Li3BiO4 (Pmn21)

This crystal was derived from Li3VO4 (Pmn21) by replacing V by Bi.

How was it computed?
VASP relaxed the cell in PBE, with PBE PAW potentials (Li_sv, O, Bi_d), a 520 eV cutoff, Gaussian smearing of 0.02 eV. That geometry also served for the hybrid HSEsol (VASP). A copy was also relaxed with the machine-learned potential PET-MAD-S 1.6.

Computing times, on virtual CPUs of a shared server
Method | k-points | One run
PBE (VASP) | 4×5×5 | 4.6 min on 1 CPU
r2SCAN (VASP) | 4×5×5 | 6.1 min on 2 CPUs
HSEsol (VASP) | 2×3×3 | 5.5 min on 8 CPUs
PET-MAD-S 1.6 | n/a | under 1 s on 1 CPU
One run is the wall time to compute the 16-atom cell from scratch, at fixed geometry with those k-points, plus any analysis of its bands, orbitals and charges, which differs between methods.

Spin-orbit coupling is left out of the properties listed below, though the crystal holds Bi.

Where are the atoms?
The crystal is orthorhombic (Pmn21). Its primitive cell in POSCAR format:
Li3BiO4
1.0
6.6223 0 0
0 -5.72 0
0 0 -5.2268
Li O Bi
6 8 2
Direct
0.2501 0.3405 0.9934
0.2499 0.6595 0.4934
0.7501 0.6595 0.4934
0.7499 0.3405 0.9934
0.5 0.8169 0.9948
0 0.1831 0.4948
0.2492 0.6674 0.8722
0 0.8346 0.3876
0.7508 0.6674 0.8722
0.2508 0.3326 0.3722
0.7492 0.3326 0.3722
0.5 0.8248 0.3739
0 0.1752 0.8739
0.5 0.1654 0.8876
0 0.8393 0.9968
0.5 0.1607 0.4968

What does the calculation predict?
Property | Method and value
Band gap (eV) | PBE gives 1.36, HSEsol gives 2.76
Formation energy (eV/atom) | PBE gives −1.552
Volume per atom (Å³) | PBE gives 12.37, PET-MAD-S 1.6 gives 11.91
Bulk modulus (GPa) | PET-MAD-S 1.6 gives 66
Harmonic-mean electron mass (m_e) | PBE gives 0.524
Harmonic-mean hole mass (m_e) | PBE gives 1.09

In PBE the gap is direct; the valence edge is mainly O p.

What is known of its stability?
At 0 K, PBE finds no imaginary vibration at the zone centre.